Relaxed structures: TiSiC2

Superlattices of TiSiC2 and HfSiC2 were built with (0001) interfaces. Each has n planes of Ti and then n of Hf, and n was varied. Indices refer to the conventional cell of the ordered crystal (P63mc). Each stands free: its atoms and lattice relaxed, so the two kinds of layer share one in-plane lattice. The two pure crystals are given unstrained, in the same structure.

HfTiSi2C4 (P3m1), 1 + 1 superlattice, relaxed in PBEsol (GPAW):
{"group": "P3m1", "cell": {"a": 3.231, "c": 10.891}, "sites": [["C", "1a", 0, 0, 0.2676], ["C", "1b", "1/3", "2/3", 0.4956], ["C", "1b", "1/3", "2/3", 0.9784], ["C", "1c", "2/3", "1/3", 0.7533], ["Hf", "1a", 0, 0, 0.0644], ["Si", "1b", "1/3", "2/3", 0.3204], ["Si", "1b", "1/3", "2/3", 0.8043], ["Ti", "1c", "2/3", "1/3", 0.5641]]}

HfTiSi2C4 (P3m1), 2 + 2 superlattice, relaxed in PBEsol (GPAW):
{"group": "P3m1", "cell": {"a": 3.231, "c": 21.785}, "sites": [["C", "1a", 0, 0, 0.1298], ["C", "1a", 0, 0, 0.6306], ["C", "1b", "1/3", "2/3", 0.2431], ["C", "1b", "1/3", "2/3", 0.5017], ["C", "1b", "1/3", "2/3", 0.7439], ["C", "1b", "1/3", "2/3", 0.9853], ["C", "1c", "2/3", "1/3", 0.3877], ["C", "1c", "2/3", "1/3", 0.8727], ["Hf", "1a", 0, 0, 0.0282], ["Hf", "1c", "2/3", "1/3", 0.2861], ["Si", "1b", "1/3", "2/3", 0.1561], ["Si", "1b", "1/3", "2/3", 0.4141], ["Si", "1b", "1/3", "2/3", 0.6563], ["Si", "1b", "1/3", "2/3", 0.8982], ["Ti", "1a", 0, 0, 0.536], ["Ti", "1c", "2/3", "1/3", 0.7781]]}
